MoCu4Ni3 (Pmm2)

MoCu4Ni3 was modelled from MoRu4Ni3 (Pmm2; itself made from Ru by substitution) by replacing Ru by Cu.

How was it computed?
Structure relaxed by r2SCAN in our DFT code. Relaxed separately: PBEsol (our DFT code), the machine-learned potential PET-OMat-S and vdW-DF2 (VASP).

Computing times, on virtual CPUs of a shared AMD EPYC server
Method | k-points | One run
r2SCAN (our DFT code) | 13×4×8 | 2.1 min on 1 CPU
PBEsol (our DFT code) | 13×4×8 | 77 s on 1 CPU
vdW-DF2 (VASP) | 13×4×8 | not given
r2SCAN+rVV10 (our DFT code) | 13×4×8 | 92 s on 1 CPU
PET-OMat-S | n/a | under 1 s on 1 CPU
One run is the wall time to compute the 8-atom cell from scratch, at fixed geometry with those k-points, plus any analysis of its bands, orbitals and charges, which differs between methods.

The properties listed below are for a state with no moment on Ni. vdW-DF2 is the second nonlocal van der Waals functional, made for molecules. The density of states is a broadened average over interpolated bands, and can be 20% or more from the value at the Fermi level itself.

Where are the atoms?
The crystal is orthorhombic (Pmm2). Its primitive cell in fractional coordinates:
a, b, c = 2.505, 8.264, 4.516 Å; α, β, γ = 90°, 90°, 90°
Ni 0 0.2507 0.8501
Ni 0 0.7493 0.8501
Ni 0 0 0.1583
Mo 0 0.5 0.134
Cu 0.5 0 0.6732
Cu 0.5 0.5 0.6341
Cu 0.5 0.2384 0.3501
Cu 0.5 0.7616 0.3501

What does the calculation predict?
Property | r2SCAN | PBEsol | PET-OMat-S | vdW-DF2
Formation energy (eV/atom) | 0.164 | 0.127 | 0.124 | 0.110
Volume per atom (Å³) | 11.69 | 11.55 | 12.00 | 13.21
Bulk modulus (GPa) | 192 | 199 | 173 | n/a
Density of states within 0.4 eV of E_F (states/eV per atom) | 0.84 | 0.93 | n/a | 1.03
Shear modulus (GPa) | 62 | 67 | 59 | n/a
Debye temperature from elasticity (K) | 380 | 393 | 371 | n/a

It has no band gap in r2SCAN, and the states at the Fermi level are mainly Ni d and Mo d.

What is known of its stability?
At 0 K, PBEsol finds no imaginary vibration at the zone centre. In r2SCAN it is unstable against its elements.